Crystal record: Ba3SrPt3 (R-3)

The starting structure is a calculated one from the Alexandria database (agm005979323).

Our DFT code relaxed the cell in r2SCAN, with our DFT code's soft PAW datasets, plane waves to 500 eV, Gaussian smearing of 0.1 eV. That geometry also served for the hybrid HSE06 (our DFT code). A copy was also relaxed with PBEsol (our DFT code) and r2SCAN+SOC (our DFT code).

Computing times, on virtual CPUs of a shared AMD EPYC server
Method | k-points | One run
r2SCAN (our DFT code) | 5×5×5 | 61 s on 2 CPUs
r2SCAN (VASP) | 5×5×5 | not given
PBEsol (our DFT code) | 5×5×5 | 75 s on 1 CPU
r2SCAN+SOC (our DFT code) | 5×5×5 | 89 s on 4 CPUs
HSE06 (our DFT code) | 5×5×5 | 79 s on 16 CPUs
One run is the wall time to compute the 14-atom cell from scratch, at fixed geometry with those k-points, plus any analysis of its bands, orbitals and charges, which differs between methods.

HSE06 tends to make a metal's bands too wide and its moments too large, so a GGA is often nearer to measurement. The density of states is a broadened average over interpolated bands, and can be 20% or more from the value at the Fermi level itself.

Formation energy (eV/atom): r2SCAN gives −0.783, PBEsol gives −0.632, r2SCAN+SOC gives −0.716
Volume per atom (Å³): r2SCAN gives 34.03, PBEsol gives 32.38, r2SCAN+SOC gives 34.07
Bulk modulus (GPa): PBEsol gives 35
Density of states within 0.4 eV of E_F (states/eV per atom): r2SCAN gives 0.49, HSE06 gives 0.42, PBEsol gives 0.48, r2SCAN+SOC gives 0.50
Shear modulus (GPa): PBEsol gives 15
Debye temperature from elasticity (K): PBEsol gives 142
Highest phonon at Γ (cm⁻¹): PBEsol gives 146

It has no band gap in r2SCAN. It has none in HSE06 either.

At 0 K, PBEsol finds no imaginary vibration at the zone centre.

Trigonal, R-3 (No. 148, hexagonal axes), with a = 9.464 Å, c = 18.427 Å
Sr 6c (0, 0, 0.3274)
Ba 18f (0.2651, 0.2845, 0.0992)
Pt 18f (0.3911, 0.0049, 0.0610)